Crystal record: HfWAl (P-6m2)

HfWAl was modelled from TiWAl (P-6m2; itself made from Ti by substitution) by replacing Ti by Hf.

Structure relaxed by PBEsol in the program VASP. Relaxed separately: the machine-learned potential PET-OMat-S and PBE (GPAW).

Computing times, on virtual CPUs of a shared Intel Xeon (Granite Rapids) server
Method | k-points | One run
PBEsol (VASP) | 10×10×14 | not given
PBE (GPAW) | 10×10×14 | 94 s on 1 CPU
r2SCAN (our DFT code) | 10×10×14 | not given
PET-OMat-S | n/a | under 1 s on 1 CPU
One run is the wall time to compute the 3-atom cell from scratch, at fixed geometry with those k-points, plus any analysis of its bands, orbitals and charges, which differs between methods.

A machine-learned potential finds that this structure, once disturbed, distorts and gains at least 167 meV per atom. The density of states is a broadened average over interpolated bands, and can be 20% or more from the value at the Fermi level itself. The Fermi velocity is from interpolated bands, which at times puts it 10 to 20% too low.

Property | Method and value
Formation energy (eV/atom) | PBEsol gives 0.142, PET-OMat-S gives 0.176
Volume per atom (Å³) | PBEsol gives 17.29, PET-OMat-S gives 17.90, PBE gives 17.91
Density of states at E_F (states/eV per atom) | PBEsol gives 0.41, PBE gives 0.43
Highest phonon at Γ (cm⁻¹) | PBEsol gives 237, PET-OMat-S gives 217
Mean Fermi velocity (10⁵ m/s) | PBEsol gives 6.2, PBE gives 5.9

It has no band gap in PBEsol, and the states at the Fermi level are mainly Hf d and W d.

At 0 K, PBEsol finds it unstable, with imaginary vibration at the zone centre (down to 72i cm⁻¹). In PBEsol it is unstable against its elements.

The crystal is hexagonal (P-6m2). Its primitive cell in extended XYZ format, in Å:
3
Lattice="4.6714 0 0 -2.3357 4.0455 0 0 0 2.7441" pbc="T T T"
Al 0 0 0
Hf 0 2.697 1.372
W 2.336 1.349 1.372